Relaxed structures: AuGeAs

In AuGeAs, every As atom was replaced by P, Sb or Bi. Each began in the structure of AuGeAs, and the atoms and the lattice relaxed within its symmetry.

AuGeAs (P3m1), relaxed in PBEsol (our DFT code):
{"group": "P3m1", "cell": {"a": 3.65, "c": 4.865}, "sites": [["As", "1a", 0, 0, 0.6897], ["Au", "1b", "1/3", "2/3", 0.0213], ["Ge", "1c", "2/3", "1/3", 0.3464]]}

AuGeAs (P3m1), relaxed in SOGGA (VASP):
{"group": "P3m1", "cell": {"a": 3.61, "c": 4.883}, "sites": [["As", "1a", 0, 0, 0.6895], ["Au", "1b", "1/3", "2/3", 0.0214], ["Ge", "1c", "2/3", "1/3", 0.3465]]}

AuGeAs (P3m1), relaxed in optB86b-vdW (VASP):
{"group": "P3m1", "cell": {"a": 3.711, "c": 4.899}, "sites": [["As", "1a", 0, 0, 0.6892], ["Au", "1b", "1/3", "2/3", 0.0207], ["Ge", "1c", "2/3", "1/3", 0.3475]]}

AuGeAs (P3m1), relaxed in WC (SIESTA):
{"group": "P3m1", "cell": {"a": 3.662, "c": 4.956}, "sites": [["As", "1a", 0, 0, 0.6852], ["Au", "1b", "1/3", "2/3", 0.0221], ["Ge", "1c", "2/3", "1/3", 0.3501]]}

AuGeP (P3m1), relaxed in SOGGA (VASP):
{"group": "P3m1", "cell": {"a": 3.554, "c": 4.629}, "sites": [["Au", "1b", "1/3", "2/3", 0.0067], ["Ge", "1c", "2/3", "1/3", 0.3757], ["P", "1a", 0, 0, 0.675]]}

AuGeP (P3m1), relaxed in optB86b-vdW (VASP):
{"group": "P3m1", "cell": {"a": 3.643, "c": 4.677}, "sites": [["Au", "1b", "1/3", "2/3", 0.0074], ["Ge", "1c", "2/3", "1/3", 0.3775], ["P", "1a", 0, 0, 0.6725]]}

AuGeP (P3m1), relaxed in r2SCAN (our DFT code):
{"group": "P3m1", "cell": {"a": 3.612, "c": 4.687}, "sites": [["Au", "1b", "1/3", "2/3", 0.0111], ["Ge", "1c", "2/3", "1/3", 0.382], ["P", "1a", 0, 0, 0.6644]]}

AuGeP (P3m1), relaxed in HSE06 (our DFT code):
{"group": "P3m1", "cell": {"a": 3.598, "c": 4.701}, "sites": [["Au", "1b", "1/3", "2/3", 0.0099], ["Ge", "1c", "2/3", "1/3", 0.3848], ["P", "1a", 0, 0, 0.6627]]}

AuGeSb (P3m1), relaxed in SOGGA (VASP):
{"group": "P3m1", "cell": {"a": 3.855, "c": 4.903}, "sites": [["Au", "1b", "1/3", "2/3", 0.0393], ["Ge", "1c", "2/3", "1/3", 0.3164], ["Sb", "1a", 0, 0, 0.7017]]}

AuGeSb (P3m1), relaxed in optB86b-vdW (VASP):
{"group": "P3m1", "cell": {"a": 3.923, "c": 5.003}, "sites": [["Au", "1b", "1/3", "2/3", 0.0371], ["Ge", "1c", "2/3", "1/3", 0.317], ["Sb", "1a", 0, 0, 0.7033]]}

AuGeSb (P3m1), relaxed in r2SCAN (our DFT code):
{"group": "P3m1", "cell": {"a": 3.905, "c": 4.967}, "sites": [["Au", "1b", "1/3", "2/3", 0.038], ["Ge", "1c", "2/3", "1/3", 0.3203], ["Sb", "1a", 0, 0, 0.6991]]}

AuGeSb (P3m1), relaxed in HSE06 (our DFT code):
{"group": "P3m1", "cell": {"a": 3.906, "c": 4.945}, "sites": [["Au", "1b", "1/3", "2/3", 0.0374], ["Ge", "1c", "2/3", "1/3", 0.3212], ["Sb", "1a", 0, 0, 0.6989]]}

AuGeBi (P3m1), relaxed in PBEsol (our DFT code):
{"group": "P3m1", "cell": {"a": 4.142, "c": 4.701}, "sites": [["Au", "1b", "1/3", "2/3", 0.0671], ["Bi", "1a", 0, 0, 0.7227], ["Ge", "1c", "2/3", "1/3", 0.2676]]}

AuGeBi (P3m1), relaxed in SOGGA (VASP):
{"group": "P3m1", "cell": {"a": 4.14, "c": 4.613}, "sites": [["Au", "1b", "1/3", "2/3", 0.0709], ["Bi", "1a", 0, 0, 0.7207], ["Ge", "1c", "2/3", "1/3", 0.2659]]}

AuGeBi (P3m1), relaxed in optB86b-vdW (VASP):
{"group": "P3m1", "cell": {"a": 4.074, "c": 4.969}, "sites": [["Au", "1b", "1/3", "2/3", 0.0577], ["Bi", "1a", 0, 0, 0.7105], ["Ge", "1c", "2/3", "1/3", 0.2892]]}

AuGeBi (P3m1), relaxed in r2SCAN (our DFT code):
{"group": "P3m1", "cell": {"a": 4.18, "c": 4.769}, "sites": [["Au", "1b", "1/3", "2/3", 0.0652], ["Bi", "1a", 0, 0, 0.7317], ["Ge", "1c", "2/3", "1/3", 0.2606]]}

AuGeBi (P3m1), relaxed in HSE06 (our DFT code):
{"group": "P3m1", "cell": {"a": 4.282, "c": 4.611}, "sites": [["Au", "1b", "1/3", "2/3", 0.0736], ["Bi", "1a", 0, 0, 0.7479], ["Ge", "1c", "2/3", "1/3", 0.2359]]}

AuGeBi (P3m1), relaxed in WC (SIESTA):
{"group": "P3m1", "cell": {"a": 4.106, "c": 4.826}, "sites": [["Au", "1b", "1/3", "2/3", 0.064], ["Bi", "1a", 0, 0, 0.7061], ["Ge", "1c", "2/3", "1/3", 0.2873]]}

AuGeSb (P3m1), held on the lattice of AuGeAs, relaxed in PBEsol (our DFT code):
{"group": "P3m1", "cell": {"a": 3.648, "c": 4.869}, "sites": [["Au", "1b", "1/3", "2/3", 0.0387], ["Ge", "1c", "2/3", "1/3", 0.3275], ["Sb", "1a", 0, 0, 0.6912]]}

AuGeSb (P3m1), held on the lattice of AuGeAs, relaxed in SOGGA (VASP):
{"group": "P3m1", "cell": {"a": 3.61, "c": 4.883}, "sites": [["Au", "1b", "1/3", "2/3", 0.0385], ["Ge", "1c", "2/3", "1/3", 0.3281], ["Sb", "1a", 0, 0, 0.6908]]}

AuGeSb (P3m1), held on the lattice of AuGeAs, relaxed in optB86b-vdW (VASP):
{"group": "P3m1", "cell": {"a": 3.712, "c": 4.896}, "sites": [["Au", "1b", "1/3", "2/3", 0.0377], ["Ge", "1c", "2/3", "1/3", 0.3268], ["Sb", "1a", 0, 0, 0.6929]]}

AuGeSb (P3m1), held on the lattice of AuGeAs, relaxed in r2SCAN (our DFT code):
{"group": "P3m1", "cell": {"a": 3.757, "c": 4.706}, "sites": [["Au", "1b", "1/3", "2/3", 0.0391], ["Ge", "1c", "2/3", "1/3", 0.3272], ["Sb", "1a", 0, 0, 0.6911]]}

AuGeSb (P3m1), held on the lattice of AuGeAs, relaxed in HSE06 (our DFT code):
{"group": "P3m1", "cell": {"a": 3.747, "c": 4.721}, "sites": [["Au", "1b", "1/3", "2/3", 0.0386], ["Ge", "1c", "2/3", "1/3", 0.3278], ["Sb", "1a", 0, 0, 0.6909]]}
